Magnetic moments of Cr3Fe9O16 (Pmm2)

The starting structure is that of Co9Cu3O16 (C222), with Cu replaced by Cr, and Co replaced by Fe.

VASP relaxed the atoms and the lattice in PBE+U, with PBE PAW potentials (O, Cr_pv, Fe_pv), a 520 eV cutoff, Gaussian smearing of 0.05 eV, U = 3.7 eV on Cr d, U = 5.3 eV on Fe d and 4×4×3 k-points along the computed cell's own vectors. r2SCAN was run once at that geometry, with no U, from the same starting spins. Its potential for Cr has the 3p shell in the core. The spins are collinear and spin–orbit coupling is left out, so no moment has an orbital part. An atom's moment is the part within a sphere round it, so the atoms' moments needn't add up to the cell's. In a test, such moments on V to Ni lay typically 0.2 to 0.4 μB from measured ordered moments. In a test, a search of spin orders like the one below ended with antiparallel spins for three in four known antiferromagnets, and with parallel ones for seven in eight ferromagnets.

Computing times, on virtual CPUs of a shared server
Method | k-points | Work | Runs | Total CPU time
PBE+U (VASP) | 4×4×3 | 1 cell of 28 atoms, relaxed | 11 | 15 h
r2SCAN (VASP) | 4×4×3 | 1 cell of 28 atoms, fixed geometry | 1 | 2.5 h
A total includes any relaxation, mostly from another method's geometry, and further runs for band edges, spin states, other properties or references, whose cells and meshes can differ.

The PBE+U formation energy is against the pure elements, each relaxed by the same method but with no U on Cr or Fe. It includes the fitted corrections of Wang et al. (2021) that the Materials Project uses: −0.687 eV for each O, −1.999 eV for each Cr and −2.256 eV for each Fe. In a test on known compounds, such values lay typically 0.05 eV per atom from measured enthalpies, and over 0.18 in one case of ten. It doesn't show whether the crystal is stable against other compounds.

The crystal is orthorhombic (Pmm2). Its 28-atom cell in JSON:
{"lattice_angstrom": [[4.4276, -4.4276, 0.0], [4.4359, 4.4359, 0.0], [0.0, 0.0, 8.1256]], "species": ["O", "O", "O", "O", "O", "O", "O", "O", "O", "O", "O", "O", "O", "O", "O", "O", "Cr", "Cr", "Cr", "Fe", "Fe", "Fe", "Fe", "Fe", "Fe", "Fe", "Fe", "Fe"], "fractional": [[0.2879, 0.0, 0.8781], [0.7121, 0.0, 0.8781], [0.7151, 0.5, 0.8774], [0.2849, 0.5, 0.8774], [0.5, 0.2873, 0.1274], [0.5, 0.7127, 0.1274], [0.0, 0.2847, 0.1273], [0.0, 0.7153, 0.1273], [0.7846, 0.5, 0.3768], [0.2154, 0.5, 0.3768], [0.7856, 0.0, 0.3771], [0.2144, 0.0, 0.3771], [0.0, 0.2122, 0.6278], [0.0, 0.7878, 0.6278], [0.5, 0.7826, 0.6285], [0.5, 0.2174, 0.6285], [0.0, 0.5, 0.7411], [0.0, 0.0, 0.9914], [0.5, 0.0, 0.2401], [0.5, 0.7495, 0.8741], [0.5, 0.2505, 0.8741], [0.7492, 0.5, 0.1243], [0.2508, 0.5, 0.1243], [0.0, 0.2504, 0.3728], [0.0, 0.7496, 0.3728], [0.5, 0.5, 0.4975], [0.7496, 0.0, 0.6232], [0.2504, 0.0, 0.6232]]}

Spin moments in μB, in the same order of atoms:
PBE+U: 0.10 0.10 0.05 0.05 −0.10 −0.10 −0.04 −0.04 0.07 0.07 0.05 0.05 −0.10 −0.10 −0.07 −0.07 3.64 −3.64 3.65 4.28 4.28 −4.27 −4.27 4.28 4.28 −3.71 −4.27 −4.27
r2SCAN: −0.13 −0.13 −0.04 −0.04 0.11 0.11 0.03 0.03 0.02 0.02 −0.04 −0.04 0.12 0.12 0.13 0.13 −3.45 3.45 −3.48 −4.04 −4.04 4.02 4.02 −4.00 −4.00 3.87 3.99 3.99

Net spin moment of the 28-atom cell: PBE+U gives 0.00 μB, r2SCAN gives 0.74 μB
Formation energy: PBE+U gives −1.688 eV/atom
Volume: PBE+U gives 11.40 Å³ per atom

In PBE+U the state given has antiparallel spins that cancel, and a gap at the computed k-points. Its spins started with sizes of 4 μB on Cr and 5 μB on Fe. The crystal was first relaxed from a start with parallel spins, and two other patterns of signs were then tried at that geometry. The lower lay 73 meV per atom of Cr or Fe below the first state, so it was relaxed in its turn and is the one given. The first had parallel spins, with a net moment of 55.99 μB for this cell. An order that wasn't tried may lie lower. The relaxation kept the symmetry of the atoms and their starting spins. Any distortions of under 0.02 Å were then averaged out. The crystal started in the space group C222 and ended in Pmm2. That change may belong to this one state at 0 K, and need not be seen in a sample. r2SCAN reached another spin state than PBE+U did.